BaSeO (Cc)

BaSeO was modelled from BaSeS (Cc; itself made from BaSe2 by substitution) by replacing S by O.

PBEsol: plane-wave DFT (VASP), gave the structure
HSE06@PBE: hybrid DFT (GPAW), at the PBEsol geometry
MACE-MPA-0: machine-learned potential, relaxed for itself

Computing times, on virtual CPUs of a shared server
Method | k-points | One run
PBEsol (VASP) | 6×6×3 | not given
HSE06@PBE (GPAW) | 3×3×2 | 65 s on 2 CPUs
MACE-MPA-0 | n/a | under 1 s on 1 CPU
One run is the wall time to compute the 6-atom cell from scratch, at fixed geometry with those k-points, plus any analysis of its bands, orbitals and charges, which differs between methods.

The cell's proportions changed by 38% as it relaxed. The HSE06@PBE k-mesh misses a band edge, which was reached by a step of 0.72 eV along the PBEsol bands.

The crystal is monoclinic (Cc). Its primitive cell in POSCAR format:
BaSeO
1.0
3.6465 -2.5914 -0.0699
3.6465 2.5914 -0.0699
-3.3994 0 7.8395
O Se Ba
2 2 2
Direct
0.6361 0.6749 0.5268
0.6749 0.6361 0.0268
0.5672 0.0601 0.9975
0.0601 0.5672 0.4975
0.2735 0.7882 0.2257
0.7882 0.2735 0.7257

Property | Method and value
Band gap (eV) | PBEsol gives 1.49, HSE06@PBE gives 2.70
Formation energy (eV/atom) | PBEsol gives −1.723, MACE-MPA-0 gives −1.729
Volume per atom (Å³) | PBEsol gives 24.49, MACE-MPA-0 gives 26.47
Bulk modulus (GPa) | MACE-MPA-0 gives 36
Harmonic-mean electron mass (m_e) | PBEsol gives 0.509

In PBEsol the gap is nearly direct; the valence edge is mainly Se p and O p; the conduction edge is mainly Se p and O p.

At 0 K, MACE-MPA-0 finds no imaginary vibration in a supercell of 48 atoms.